Relaxed structures: LaZrAgN

In LaZrAgN, every Zr atom was replaced by Ti, Sn or Hf. Each began in the structure of LaZrAgN, and the atoms and the lattice relaxed within its symmetry.

LaZrAgN (Cmcm), relaxed in PBEsol (GPAW):
{"group": "Cmcm", "cell": {"a": 3.469, "b": 19.296, "c": 4.52}, "sites": [["Ag", "4c", 0, 0.4555, 0.75], ["La", "4c", 0, 0.1085, 0.75], ["N", "4c", 0, 0.2911, 0.25], ["Zr", "4c", 0, 0.2823, 0.75]]}

LaTiAgN (Cmcm), relaxed in PBEsol (GPAW):
{"group": "Cmcm", "cell": {"a": 3.328, "b": 20.217, "c": 4.196}, "sites": [["Ag", "4c", 0, 0.4579, 0.75], ["La", "4c", 0, 0.1174, 0.75], ["N", "4c", 0, 0.2873, 0.25], ["Ti", "4c", 0, 0.2753, 0.75]]}

LaSnAgN (Cmcm), unstable to distortion according to a learned potential, relaxed in PBEsol (GPAW):
{"group": "Cmcm", "cell": {"a": 3.396, "b": 18.19, "c": 4.99}, "sites": [["Ag", "4c", 0, 0.4608, 0.75], ["La", "4c", 0, 0.1079, 0.75], ["N", "4c", 0, 0.2874, 0.25], ["Sn", "4c", 0, 0.2993, 0.75]]}

LaHfAgN (Cmcm), relaxed in PBEsol (GPAW) (doubtful: two programs disagree under PBEsol):
{"group": "Cmcm", "cell": {"a": 3.442, "b": 19.336, "c": 4.482}, "sites": [["Ag", "4c", 0, 0.4554, 0.75], ["Hf", "4c", 0, 0.2834, 0.75], ["La", "4c", 0, 0.1087, 0.75], ["N", "4c", 0, 0.2897, 0.25]]}

LaTiAgN (Cmcm), held on the lattice of LaZrAgN, relaxed in r2SCAN (VASP):
{"group": "Cmcm", "cell": {"a": 3.514, "b": 19.652, "c": 4.552}, "sites": [["Ag", "4c", 0, 0.4563, 0.75], ["La", "4c", 0, 0.114, 0.75], ["N", "4c", 0, 0.2855, 0.25], ["Ti", "4c", 0, 0.2753, 0.75]]}

LaTiAgN (Cmcm), held on the lattice of LaZrAgN, relaxed in PBEsol (GPAW):
{"group": "Cmcm", "cell": {"a": 3.469, "b": 19.296, "c": 4.52}, "sites": [["Ag", "4c", 0, 0.4558, 0.75], ["La", "4c", 0, 0.1133, 0.75], ["N", "4c", 0, 0.2862, 0.25], ["Ti", "4c", 0, 0.2756, 0.75]]}
